Relaxed structures: Ti2WMoTe8

One point defect at a time was put into Ti2WMoTe8: Mo vacancy; Te vacancy (site 1 of 4). The perfect cell has 48 atoms. Its lattice was held, and the atoms relaxed.

Ti2WMoTe8 (P-6m2), relaxed in r2SCAN+rVV10:
{"group": "P-6m2", "cell": {"a": 3.639, "c": 28.014}, "sites": [["Mo", "1b", 0, 0, 0.5], ["Te", "2g", 0, 0, 0.1863], ["Te", "2g", 0, 0, 0.3142], ["Te", "2h", "1/3", "2/3", 0.0629], ["Te", "2h", "1/3", "2/3", 0.4372], ["Ti", "2h", "1/3", "2/3", 0.2503], ["W", "1a", 0, 0, 0]]}

A neutral Mo vacancy in Ti2WMoTe8 (P-6m2), 48-atom cell, relaxed in r2SCAN+rVV10:
{"group": "P-6m2", "cell": {"a": 7.278, "c": 28.014}, "sites": [["Mo", "3k", 0.5037, 0.0074, 0.5], ["Te", "2g", 0, 0, 0.1871], ["Te", "2g", 0, 0, 0.3149], ["Te", "2i", "2/3", "1/3", 0.0629], ["Te", "2i", "2/3", "1/3", 0.4358], ["Te", "6n", 0.0001, 0.5001, 0.1871], ["Te", "6n", 0.1667, 0.3334, 0.0629], ["Te", "6n", 0.1675, 0.335, 0.4388], ["Te", "6n", 0.5, 0.0001, 0.315], ["Ti", "2i", "2/3", "1/3", 0.2508], ["Ti", "6n", 0.1666, 0.3332, 0.251], ["W", "1a", 0, 0, 0], ["W", "3j", 0, 0.5, 0]]}

A neutral Mo vacancy in Ti2WMoTe8 (P-6m2), 48-atom cell, relaxed in rVV10:
{"group": "P-6m2", "cell": {"a": 7.39, "c": 27.852}, "sites": [["Mo", "3k", 0.1702, 0.3404, 0.5], ["Te", "2h", "1/3", "2/3", 0.0644], ["Te", "2h", "1/3", "2/3", 0.4346], ["Te", "2i", "2/3", "1/3", 0.1863], ["Te", "2i", "2/3", "1/3", 0.3161], ["Te", "6n", 0.1666, 0.3333, 0.3164], ["Te", "6n", 0.1667, 0.3333, 0.1863], ["Te", "6n", 0.3333, 0.1666, 0.0644], ["Te", "6n", 0.3336, 0.1668, 0.4376], ["Ti", "2h", "1/3", "2/3", 0.251], ["Ti", "6n", 0.3334, 0.1667, 0.2513], ["W", "1e", "2/3", "1/3", 0], ["W", "3j", 0.1666, 0.3333, 0]]}

A neutral Te vacancy (site 1 of 4) in Ti2WMoTe8 (P-6m2), 48-atom cell, relaxed in r2SCAN+rVV10:
{"group": "P3m1", "cell": {"a": 7.278, "c": 28.014}, "sites": [["Mo", "1a", 0, 0, 0.5027], ["Mo", "3d", 0.0005, 0.5002, 0.5023], ["Te", "1a", 0, 0, 0.2782], ["Te", "1a", 0, 0, 0.6865], ["Te", "1a", 0, 0, 0.8142], ["Te", "1c", "2/3", "1/3", 0.0617], ["Te", "1c", "2/3", "1/3", 0.4398], ["Te", "1c", "2/3", "1/3", 0.565], ["Te", "1c", "2/3", "1/3", 0.9361], ["Te", "3d", 0.1661, 0.3322, 0.4396], ["Te", "3d", 0.1663, 0.3326, 0.0617], ["Te", "3d", 0.1669, 0.3337, 0.936], ["Te", "3d", 0.1669, 0.3338, 0.5652], ["Te", "3d", 0.5, 0, 0.8142], ["Te", "3d", 0.5, 0, 0.6865], ["Te", "3d", 0.5021, 0.0042, 0.1843], ["Te", "3d", 0.504, 0.0079, 0.3189], ["Ti", "1c", "2/3", "1/3", 0.2504], ["Ti", "1c", "2/3", "1/3", 0.7504], ["Ti", "3d", "1/6", "1/3", 0.7504], ["Ti", "3d", 0.2, 0.4001, 0.2522], ["W", "1a", 0, 0, 0.9986], ["W", "3d", 0.0003, 0.5001, 0.9989]]}

A neutral Te vacancy (site 1 of 4) in Ti2WMoTe8 (P-6m2), 48-atom cell, relaxed in rVV10:
{"group": "P3m1", "cell": {"a": 7.39, "c": 27.852}, "sites": [["Mo", "1a", 0, 0, 0.5033], ["Mo", "3d", 0.0007, 0.5003, 0.5028], ["Te", "1a", 0, 0, 0.2697], ["Te", "1a", 0, 0, 0.6858], ["Te", "1a", 0, 0, 0.8155], ["Te", "1c", "2/3", "1/3", 0.0631], ["Te", "1c", "2/3", "1/3", 0.439], ["Te", "1c", "2/3", "1/3", 0.5668], ["Te", "1c", "2/3", "1/3", 0.9349], ["Te", "3d", 0.166, 0.3321, 0.4386], ["Te", "3d", 0.1661, 0.3323, 0.0633], ["Te", "3d", 0.1669, 0.3337, 0.9347], ["Te", "3d", 0.1669, 0.3338, 0.567], ["Te", "3d", 0.5, 0, 0.6858], ["Te", "3d", 0.5, 0, 0.8154], ["Te", "3d", 0.5027, 0.0055, 0.183], ["Te", "3d", 0.5041, 0.0082, 0.3201], ["Ti", "1c", "2/3", "1/3", 0.2505], ["Ti", "1c", "2/3", "1/3", 0.7506], ["Ti", "3d", 0.1667, 0.3333, 0.7506], ["Ti", "3d", 0.2025, 0.4049, 0.2519], ["W", "1a", 0, 0, 0.9986], ["W", "3d", 0.0006, 0.5003, 0.999]]}
